Ti4Si2PbGe (Pmmm)

Ti4Si2PbGe was built from Ti2SiGe (Pmm2; itself made from TiSi by substitution) by making a 1 + 1 superlattice of Ge and Pb (001) planes (on the ordered crystal's own axes).

How was it computed?
VASP relaxed the cell in PBE, with PBE PAW potentials (Si, Ti_sv, Ge_d, Pb_d), a 500 eV cutoff, Gaussian smearing of 0.1 eV. That geometry also served for r2SCAN (GPAW). A copy was also relaxed with the machine-learned potential PET-MAD-S 1.6.

Computing times, on virtual CPUs of a shared server
Method | k-points | One run
PBE (VASP) | 10×9×4 | not given
r2SCAN (GPAW) | 10×9×4 | 4.6 min on 8 CPUs
PET-MAD-S 1.6 | n/a | under 1 s on 1 CPU
One run is the wall time to compute the 8-atom cell from scratch, at fixed geometry with those k-points, plus any analysis of its bands, orbitals and charges, which differs between methods.

A machine-learned potential finds that this structure, once disturbed, distorts and gains at least 23 meV per atom. The density of states is a broadened average over interpolated bands, and can be 20% or more from the value at the Fermi level itself. A review of the runs doubts the volume per atom, formation energy and density of states, as the cell's symmetry or starting geometry may have kept it from a lower structure.

Where are the atoms?
The crystal is orthorhombic (Pmmm). Its primitive cell in POSCAR format:
Ti4Si2PbGe
1.0
3.7585 0 0
0 3.908 0
0 0 9.1964
Si Ti Pb Ge
2 4 1 1
Direct
0.5 0.5 0.0059
0.5 0.5 0.5449
0 0 0.0151
0 0 0.5356
0.5 0 0.2754
0.5 0 0.7754
0 0.5 0.2754
0 0.5 0.7754

What does the calculation predict?
Method | Formation energy (eV/atom) | Volume per atom (Å³) | Density of states within 0.4 eV of E_F (states/eV per atom)
PBE | −0.247 | 16.88 | 0.73
PET-MAD-S 1.6 | −0.285 | 16.60 | n/a
r2SCAN | n/a | n/a | 0.61

It has no band gap in PBE, and the states at the Fermi level are mainly Ti d.

What is known of its stability?
At 0 K, local-orbital LDA in the program CP2K finds it unstable against strain.